Relaxed structures: In2GaAs3

Shear strain was applied to In2GaAs3 between [001] and [010]. The strain is the decrease of the right angle between them, in hundredths of a radian. Indices refer to the conventional cell of the ordered crystal (Cc). On the cubic axes of the simpler crystal in which Ga and In aren't told apart, [001] is of the type <211> and [010] is of the type <110>. Only the atoms relaxed in the strained cells.

In2GaAs3 (Cc), +1.5% shear strain between [001] and [010], relaxed in PBE (GPAW):
12
Lattice="1.1727 -6.4025 3.487 -1.2689 -6.4208 -3.4871 7.3789 0.0553 0.0009" pbc="T T T"
In -0.046 -6.429 -2.62
As -0.07 -10.669 -0.111
As 3.68 -8.395 0.032
As 0.036 -2.25 0.031
As 7.249 -6.25 0.059
As 3.573 -4.342 0.059
In 4.832 -10.645 0.867
In 1.158 -8.503 0.865
Ga 4.855 -6.339 0.872
Ga 1.178 -4.311 0.872
In 4.893 -2.151 0.867
As 4.873 -6.38 3.377

In2GaAs3 (Cc), +3% shear strain between [001] and [010], relaxed in PBE (GPAW):
12
Lattice="1.1246 -6.3933 3.487 -1.3171 -6.4299 -3.4871 7.3789 0.1106 0.0009" pbc="T T T"
In -0.093 -6.435 -2.62
As -0.151 -10.664 -0.111
As 3.616 -8.361 0.032
As 0.019 -2.244 0.031
As 7.202 -6.19 0.058
As 3.54 -4.309 0.059
In 4.751 -10.614 0.867
In 1.095 -8.5 0.864
Ga 4.808 -6.306 0.872
Ga 1.145 -4.305 0.872
In 4.876 -2.121 0.869
As 4.826 -6.339 3.376

In2GaAs3 (Cc), +4.5% shear strain between [001] and [010], relaxed in PBE (GPAW):
12
Lattice="1.0765 -6.3842 3.487 -1.3652 -6.439 -3.4871 7.3789 0.1659 0.0009" pbc="T T T"
In -0.14 -6.442 -2.62
As -0.232 -10.659 -0.111
As 3.552 -8.327 0.033
As 0.001 -2.238 0.03
As 7.155 -6.129 0.057
As 3.507 -4.277 0.059
In 4.67 -10.584 0.867
In 1.031 -8.497 0.863
Ga 4.762 -6.273 0.872
Ga 1.113 -4.299 0.873
In 4.86 -2.09 0.87
As 4.778 -6.297 3.376
